Relaxed structures: Cd2Zn5S5Se2

In Cd2Zn5S5Se2, one S atom in 15 (site 4 of 5) was replaced by Cl or Sb. All runs used one cell of 42 atoms, in which the atoms and the lattice relaxed.

Cl substituting for S (site 4 of 5) in Cd2Zn5S5Se2 (R3m), 1 in 15, relaxed in r2SCAN:
42
Lattice="5.9338 -3.4264 -0.0002 0 -6.8528 -0.0005 0 2.2826 -23.0549" pbc="T T T"
S 3.955 -6.854 -22.352
S 1.979 -3.427 -22.352
S 0 -0.002 -22.351
Zn 3.945 -6.848 -20.031
Zn 1.989 -3.421 -20.03
Zn 0 -0.014 -20.03
Se 1.968 -5.706 -19.137
Se 0 -2.297 -19.136
Se 3.966 -2.28 -19.136
Cd 2.089 -5.776 -16.509
Cd 3.845 -2.35 -16.508
Cd 0 -2.157 -16.508
S 3.956 -4.57 -15.324
S 1.978 -1.143 -15.324
Cl 0 -4.569 -15.247
Zn 3.956 -4.57 -12.979
Zn 1.978 -1.143 -12.979
Zn 0 -4.57 -12.758
S 3.949 -6.85 -12.255
S 1.985 -3.423 -12.255
S 0 -0.009 -12.255
Zn 3.947 -6.849 -9.901
Zn 1.987 -3.422 -9.9
Zn 0 -0.011 -9.9
Se 1.973 -5.709 -9.058
Se 0 -2.29 -9.057
Se 3.96 -2.282 -9.057
Zn 1.977 -5.711 -6.586
Zn 0 -2.286 -6.585
Zn 3.956 -2.285 -6.585
S 0 -4.569 -5.893
S 3.956 -4.569 -5.896
S 1.978 -1.143 -5.895
Cd 0 -4.57 -3.352
Cd 3.956 -4.569 -3.354
Cd 1.977 -1.142 -3.353
S 3.955 -6.853 -2.336
S 1.978 -3.426 -2.336
S 0 -0.001 -2.333
Zn 3.956 -6.852 -0.014
Zn 1.978 -3.426 -0.014
Zn 0 0 -0.011

Cl substituting for S (site 4 of 5) in Cd2Zn5S5Se2 (R3m), 1 in 15, relaxed in PBEsol:
42
Lattice="5.8963 -3.405 -0.0003 0 -6.81 -0.0007 0 2.2677 -22.8636" pbc="T T T"
S 3.93 -6.811 -22.167
S 1.966 -3.406 -22.167
S 0 -0.003 -22.167
Zn 3.918 -6.804 -19.86
Zn 1.978 -3.399 -19.86
Zn 0 -0.016 -19.859
Se 1.953 -5.669 -18.97
Se 0 -2.285 -18.97
Se 3.943 -2.264 -18.97
Cd 2.08 -5.744 -16.369
Cd 3.816 -2.339 -16.369
Cd 0 -2.139 -16.369
S 3.931 -4.542 -15.205
S 1.966 -1.137 -15.204
Cl 0 -4.541 -15.145
Zn 3.931 -4.542 -12.869
Zn 1.965 -1.137 -12.869
Zn 0 -4.542 -12.669
S 3.923 -6.807 -12.163
S 1.973 -3.402 -12.163
S 0 -0.01 -12.163
Zn 3.924 -6.808 -9.823
Zn 1.972 -3.403 -9.823
Zn 0 -0.01 -9.822
Se 1.962 -5.674 -8.98
Se 0 -2.276 -8.98
Se 3.935 -2.269 -8.98
Zn 1.965 -5.676 -6.521
Zn 0 -2.271 -6.521
Zn 3.931 -2.271 -6.521
S 0 -4.541 -5.84
S 3.931 -4.541 -5.842
S 1.965 -1.136 -5.842
Cd 0 -4.541 -3.323
Cd 3.932 -4.54 -3.324
Cd 1.965 -1.135 -3.324
S 3.931 -6.81 -2.321
S 1.966 -3.405 -2.321
S 0 0 -2.318
Zn 3.931 -6.809 -0.013
Zn 1.966 -3.404 -0.012
Zn 0 0.001 -0.008

Cl substituting for S (site 4 of 5) in Cd2Zn5S5Se2 (R3m), 1 in 15, relaxed in r2SCAN+D3(BJ)-ATM:
42
Lattice="5.9074 -3.4112 -0.0002 0 -6.8223 -0.0004 0 2.2726 -22.979" pbc="T T T"
S 3.938 -6.823 -22.28
S 1.97 -3.412 -22.28
S 0 -0.002 -22.28
Zn 3.927 -6.817 -19.966
Zn 1.98 -3.406 -19.966
Zn 0 -0.014 -19.966
Se 1.959 -5.68 -19.074
Se 0 -2.287 -19.074
Se 3.949 -2.269 -19.074
Cd 2.073 -5.747 -16.455
Cd 3.835 -2.336 -16.455
Cd 0 -2.155 -16.455
S 3.938 -4.549 -15.272
S 1.969 -1.138 -15.271
Cl 0 -4.549 -15.192
Zn 3.938 -4.549 -12.936
Zn 1.969 -1.138 -12.936
Zn 0 -4.549 -12.71
S 3.93 -6.818 -12.214
S 1.977 -3.407 -12.214
S 0 -0.01 -12.213
Zn 3.929 -6.818 -9.868
Zn 1.978 -3.407 -9.868
Zn 0 -0.011 -9.868
Se 1.964 -5.683 -9.026
Se 0 -2.281 -9.026
Se 3.943 -2.272 -9.026
Zn 1.968 -5.685 -6.564
Zn 0 -2.275 -6.563
Zn 3.939 -2.274 -6.563
S 0 -4.549 -5.875
S 3.938 -4.548 -5.878
S 1.969 -1.137 -5.878
Cd 0 -4.549 -3.344
Cd 3.939 -4.548 -3.347
Cd 1.969 -1.137 -3.347
S 3.938 -6.822 -2.328
S 1.97 -3.411 -2.327
S 0 -0.001 -2.325
Zn 3.938 -6.822 -0.013
Zn 1.969 -3.411 -0.013
Zn 0 0 -0.009

Sb substituting for S (site 4 of 5) in Cd2Zn5S5Se2 (R3m), 1 in 15, spin-polarized, relaxed in r2SCAN:
42
Lattice="5.9357 -3.4332 0.0004 0 -6.8663 0.0008 0 2.2917 -23.0928" pbc="T T T"
S 3.964 -6.862 -22.399
S 1.972 -3.429 -22.399
S 0 0.013 -22.403
Zn 3.972 -6.858 -20.073
Zn 1.963 -3.425 -20.074
Zn 0 0.016 -20.08
Se 1.997 -5.722 -19.216
Se 0 -2.252 -19.198
Se 3.939 -2.289 -19.217
Cd 2.094 -5.817 -16.589
Cd 3.841 -2.383 -16.589
Cd 0 -2.14 -16.553
Sb 0 -4.575 -15.37
S 3.932 -4.582 -15.366
S 2.003 -1.149 -15.366
Zn 3.954 -4.578 -12.988
Zn 1.982 -1.145 -12.989
Zn 0 -4.58 -12.825
S 3.927 -6.848 -12.215
S 2.008 -3.415 -12.216
S 0 -0.038 -12.22
Zn 3.936 -6.854 -9.89
Zn 2 -3.421 -9.891
Zn 0 -0.027 -9.894
Se 1.964 -5.713 -9.035
Se 0 -2.304 -9.034
Se 3.972 -2.28 -9.035
Zn 1.975 -5.719 -6.589
Zn 0 -2.291 -6.588
Zn 3.961 -2.286 -6.589
S 0 -4.575 -5.87
S 3.956 -4.576 -5.882
S 1.979 -1.143 -5.882
Cd 0 -4.575 -3.338
Cd 3.954 -4.58 -3.349
Cd 1.981 -1.147 -3.35
S 3.955 -6.863 -2.331
S 1.981 -3.43 -2.331
S 0 0 -2.344
Zn 3.956 -6.863 -0.007
Zn 1.98 -3.43 -0.007
Zn 0 0.002 -0.024

Sb substituting for S (site 4 of 5) in Cd2Zn5S5Se2 (R3m), 1 in 15, spin-polarized, relaxed in PBEsol:
42
Lattice="5.8992 -3.406 -0.0001 0 -6.8119 -0.0002 0 2.2702 -22.9299" pbc="T T T"
S 3.94 -6.817 -22.247
S 1.96 -3.411 -22.247
S 0 0.005 -22.247
Zn 3.946 -6.82 -19.935
Zn 1.953 -3.415 -19.935
Zn 0 0.011 -19.935
Se 1.988 -5.691 -19.07
Se 3.911 -2.285 -19.07
Se 0 -2.248 -19.067
Cd 2.086 -5.745 -16.461
Cd 3.814 -2.339 -16.461
Cd 0 -2.13 -16.458
Sb 0 -4.54 -15.255
S 3.932 -4.54 -15.27
S 1.968 -1.134 -15.27
Zn 3.933 -4.541 -12.906
Zn 1.967 -1.135 -12.906
Zn 0 -4.541 -12.725
S 3.901 -6.793 -12.138
S 1.999 -3.387 -12.138
S 0 -0.037 -12.138
Zn 3.909 -6.798 -9.825
Zn 1.99 -3.392 -9.825
Zn 0 -0.028 -9.825
Se 1.95 -5.667 -8.968
Se 0 -2.289 -8.968
Se 3.949 -2.261 -8.968
Zn 1.963 -5.675 -6.533
Zn 0 -2.275 -6.533
Zn 3.937 -2.269 -6.533
S 0 -4.541 -5.824
S 3.932 -4.542 -5.837
S 1.967 -1.136 -5.837
Cd 0 -4.538 -3.315
Cd 3.929 -4.544 -3.327
Cd 1.97 -1.138 -3.326
S 3.93 -6.811 -2.32
S 1.969 -3.405 -2.32
S 0 -0.003 -2.334
Zn 3.932 -6.812 -0.008
Zn 1.967 -3.406 -0.008
Zn 0 -0.002 -0.027

Sb substituting for S (site 4 of 5) in Cd2Zn5S5Se2 (R3m), 1 in 15, spin-polarized, relaxed in r2SCAN+D3(BJ)-ATM:
42
Lattice="5.9104 -3.4188 0.0005 0 -6.8377 0.0009 0 2.2824 -23.0176" pbc="T T T"
S 3.948 -6.83 -22.326
S 1.963 -3.411 -22.326
S 0 0.016 -22.33
Zn 3.957 -6.827 -20.008
Zn 1.953 -3.408 -20.009
Zn 0 0.02 -20.015
Se 1.989 -5.695 -19.154
Se 3.922 -2.276 -19.154
Se 0 -2.239 -19.132
Cd 2.083 -5.795 -16.538
Cd 3.827 -2.376 -16.539
Cd 0 -2.131 -16.5
Sb 0 -4.557 -15.314
S 3.913 -4.566 -15.314
S 1.997 -1.147 -15.314
Zn 3.937 -4.562 -12.947
Zn 1.973 -1.143 -12.947
Zn 0 -4.564 -12.777
S 3.91 -6.822 -12.175
S 2 -3.403 -12.176
S 0 -0.042 -12.181
Zn 3.918 -6.828 -9.858
Zn 1.992 -3.409 -9.859
Zn 0 -0.031 -9.863
Se 1.955 -5.692 -9.005
Se 0 -2.297 -9.003
Se 3.956 -2.273 -9.005
Zn 1.966 -5.697 -6.567
Zn 0 -2.283 -6.567
Zn 3.944 -2.278 -6.568
S 0 -4.557 -5.852
S 3.939 -4.558 -5.865
S 1.971 -1.139 -5.865
Cd 0 -4.552 -3.33
Cd 3.937 -4.558 -3.342
Cd 1.973 -1.139 -3.343
S 3.938 -6.832 -2.321
S 1.973 -3.413 -2.321
S 0 0.002 -2.336
Zn 0 -6.832 -0.022
Zn 3.939 -6.831 -0.005
Zn 1.972 -3.412 -0.005
